Pd5Ag2Bi (I4/mmm)

The starting structure is a calculated one from the Alexandria database (agm005843418).

We optimised the atoms and lattice with plane-wave r2SCAN in VASP, keeping the symmetry. For comparison we relaxed it with PBEsol (VASP) and the machine-learned potential PET-MAD-S 1.6.

Computing times, on virtual CPUs of a shared Intel Xeon server
Method | k-points | One run
r2SCAN (VASP) | 10×10×10 | not given
r2SCAN (GPAW) | 10×10×10 | 24 min on 8 CPUs
PBEsol (VASP) | 10×10×10 | not given
SCAN+rVV10 (VASP) | 10×10×10 | not given
PET-MAD-S 1.6 | n/a | under 1 s on 1 CPU
PBEsol+DMFT (w2dynamics) | 8×8×8 | not given
One run is the wall time to compute the 8-atom cell from scratch, at fixed geometry with those k-points, plus any analysis of its bands, orbitals and charges, which differs between methods. DMFT's k-points and times are for primitive cells, which can have fewer atoms, and one run covers its bands and all the iterations of its loop.

The density of states is a broadened average over interpolated bands, and can be 20% or more from the value at the Fermi level itself.

The crystal is tetragonal (I4/mmm). Its primitive cell in fractional coordinates:
a, b, c = 4.141, 4.141, 8.297 Å; α, β, γ = 104.45°, 104.45°, 90°
Pd 0 0 0
Pd 0.8737 0.3737 0.7474
Pd 0.1263 0.6263 0.2526
Pd 0.3737 0.8737 0.7474
Pd 0.6263 0.1263 0.2526
Ag 0.7509 0.7509 0.5017
Ag 0.2491 0.2491 0.4983
Bi 0.5 0.5 0

Formation energy (eV/atom): r2SCAN gives −0.164, PBEsol gives −0.161, PET-MAD-S 1.6 gives −0.172
Volume per atom (Å³): r2SCAN gives 16.64, PBEsol gives 16.11, PET-MAD-S 1.6 gives 16.69
Bulk modulus (GPa): PET-MAD-S 1.6 gives 128
Density of states at E_F (states/eV per atom): r2SCAN gives 0.44, PBEsol gives 0.48

It has no band gap in r2SCAN, and the states at the Fermi level are mainly Pd d. Dynamical mean-field theory (PBEsol+DMFT in w2dynamics; U = 5.1 eV and J = 0.7 eV on Pd d) describes the paramagnet at 600 K. Such results depend on U and J. The paramagnet is a Fermi liquid. It has a mass enhancement of 1.0 and no large unscreened d moment.

At 0 K, PET-MAD-S 1.6 finds no imaginary vibration in a supercell of 32 atoms.